Relaxed structures: Cd2OTe

Biaxial strain was applied to Cd2OTe in the (100) plane. Positive strain is tensile. Indices refer to the conventional cell of the ordered crystal (I-42d). The atoms and the rest of the lattice relaxed, so that the only stress is the imposed one.

Cd2OTe (I-42d), -1.5% biaxial strain in the (100) plane, relaxed in r2SCAN (VASP):
{"group": "I2_12_12_1", "cell": {"a": 5.722, "b": 5.946, "c": 11.2}, "sites": [["Cd", "4a", 0.1539, 0.5, 0.75], ["Cd", "4b", 0.25, 0.0876, 0.5], ["O", "4c", 0, 0.25, 0.6246], ["Te", "4c", 0, 0.25, 0.1263]]}

Cd2OTe (I-42d), -1.5% biaxial strain in the (100) plane, relaxed in PBEsol (VASP):
{"group": "I2_12_12_1", "cell": {"a": 5.693, "b": 5.915, "c": 11.066}, "sites": [["Cd", "4a", 0.156, 0.5, 0.75], ["Cd", "4b", 0.25, 0.0863, 0.5], ["O", "4c", 0, 0.25, 0.6247], ["Te", "4c", 0, 0.25, 0.1261]]}

Cd2OTe (I-42d), -0.75% biaxial strain in the (100) plane, relaxed in r2SCAN (VASP):
{"group": "I2_12_12_1", "cell": {"a": 5.765, "b": 5.878, "c": 11.286}, "sites": [["Cd", "4a", 0.1558, 0.5, 0.75], ["Cd", "4b", 0.25, 0.0899, 0.5], ["O", "4c", 0, 0.25, 0.6248], ["Te", "4c", 0, 0.25, 0.1257]]}

Cd2OTe (I-42d), -0.75% biaxial strain in the (100) plane, relaxed in PBEsol (VASP):
{"group": "I2_12_12_1", "cell": {"a": 5.736, "b": 5.848, "c": 11.151}, "sites": [["Cd", "4a", 0.1576, 0.5, 0.75], ["Cd", "4b", 0.25, 0.0884, 0.5], ["O", "4c", 0, 0.25, 0.6248], ["Te", "4c", 0, 0.25, 0.1255]]}

Cd2OTe (I-42d), +0.75% biaxial strain in the (100) plane, relaxed in r2SCAN (VASP):
{"group": "I2_12_12_1", "cell": {"a": 5.739, "b": 5.853, "c": 11.456}, "sites": [["Cd", "4a", 0.155, 0, 0.75], ["Cd", "4b", 0.25, 0.4094, 0.5], ["O", "4c", 0, 0.25, 0.6248], ["Te", "4c", 0, 0.25, 0.1256]]}

Cd2OTe (I-42d), +0.75% biaxial strain in the (100) plane, relaxed in PBEsol (VASP):
{"group": "I2_12_12_1", "cell": {"a": 5.708, "b": 5.823, "c": 11.319}, "sites": [["Cd", "4a", 0.1569, 0, 0.75], ["Cd", "4b", 0.25, 0.411, 0.5], ["O", "4c", 0, 0.25, 0.6248], ["Te", "4c", 0, 0.25, 0.1255]]}

Cd2OTe (I-42d), +1.5% biaxial strain in the (100) plane, relaxed in r2SCAN (VASP):
{"group": "I2_12_12_1", "cell": {"a": 5.666, "b": 5.896, "c": 11.542}, "sites": [["Cd", "4a", 0.1523, 0, 0.75], ["Cd", "4b", 0.25, 0.4111, 0.5], ["O", "4c", 0, 0.25, 0.6246], ["Te", "4c", 0, 0.25, 0.1262]]}

Cd2OTe (I-42d), +1.5% biaxial strain in the (100) plane, relaxed in PBEsol (VASP):
{"group": "I2_12_12_1", "cell": {"a": 5.636, "b": 5.866, "c": 11.403}, "sites": [["Cd", "4a", 0.1543, 0, 0.75], ["Cd", "4b", 0.25, 0.4125, 0.5], ["O", "4c", 0, 0.25, 0.6247], ["Te", "4c", 0, 0.25, 0.126]]}

Cd2OTe (I-42d), +1.5% biaxial strain in the (100) plane, other dimensions held, relaxed in r2SCAN (VASP):
{"group": "I2_12_12_1", "cell": {"a": 5.809, "b": 5.896, "c": 11.542}, "sites": [["Cd", "4a", 0.1563, 0, 0.75], ["Cd", "4b", 0.25, 0.4091, 0.5], ["O", "4c", 0, 0.25, 0.6249], ["Te", "4c", 0, 0.25, 0.1254]]}

Cd2OTe (I-42d), +1.5% biaxial strain in the (100) plane, other dimensions held, relaxed in PBEsol (VASP):
{"group": "I2_12_12_1", "cell": {"a": 5.779, "b": 5.866, "c": 11.403}, "sites": [["Cd", "4a", 0.1581, 0, 0.75], ["Cd", "4b", 0.25, 0.4107, 0.5], ["O", "4c", 0, 0.25, 0.6249], ["Te", "4c", 0, 0.25, 0.1253]]}
